Crystal record: Al2InB3N6 (P31m)

This crystal was built from GaBN2 (P3m1; itself made from BN by substitution) by replacing Ga by Al, then replacing 33.3% of the Al by In in an ordered pattern.

Method
VASP relaxed the cell in PBEsol, with PBE PAW potentials (B, N, Al, In_d), a 520 eV cutoff, Gaussian smearing of 0.02 eV. That geometry also served for G0W0@PBE (VASP). A copy was also relaxed with the machine-learned potential PET-MAD-S 1.6.

Computing times, on virtual CPUs of a shared AMD EPYC server
Method | k-points | One run
PBEsol (VASP) | 6×6×6 | not given
SCAN (GPAW) | 6×6×6 | 7.9 min on 4 CPUs
HSE06@PBE (GPAW) | 3×4×4 | 3.8 min on 2 CPUs
G0W0@PBE (VASP) | 3×3×3 | not given
PET-MAD-S 1.6 | n/a | under 1 s on 1 CPU
One run is the wall time to compute the 12-atom cell from scratch, at fixed geometry with those k-points, plus any analysis of its bands, orbitals and charges, which differs between methods.

A machine-learned potential finds that this structure, once disturbed, distorts and gains at least 169 meV per atom. The G0W0@PBE gap is rough, as its k-mesh is coarse.

Structure
The crystal is trigonal (P31m). Its primitive cell in extended XYZ format, in Å:
12
Lattice="0 0 4.8277 0 5.0502 0 -4.3736 -2.5251 0" pbc="T T T"
B -2.885 -1.665 2.332
B -1.489 0.86 2.332
B 0 3.331 2.332
N 0 0 2.709
N -2.916 0 2.938
N -1.458 2.525 2.938
N -2.78 -1.605 0.838
N -1.594 0.92 0.838
N 0 3.21 0.838
In 0 0 4.774
Al -2.916 0 0.03
Al -1.458 2.525 0.03

Stability
At 0 K, PBEsol finds no imaginary vibration at the zone centre.

Properties
Band gap (eV): PBEsol gives 3.08, G0W0@PBE gives 4.40
Formation energy (eV/atom): PBEsol gives −0.692, PET-MAD-S 1.6 gives −0.720
Volume per atom (Å³): PBEsol gives 8.89, PET-MAD-S 1.6 gives 8.90
Mean static permittivity: PBEsol gives 12.7

In PBEsol the gap is indirect; the valence edge is mainly N p. Local-orbital LDA in the program CP2K disagrees on the formation energy, giving −0.934 eV/atom.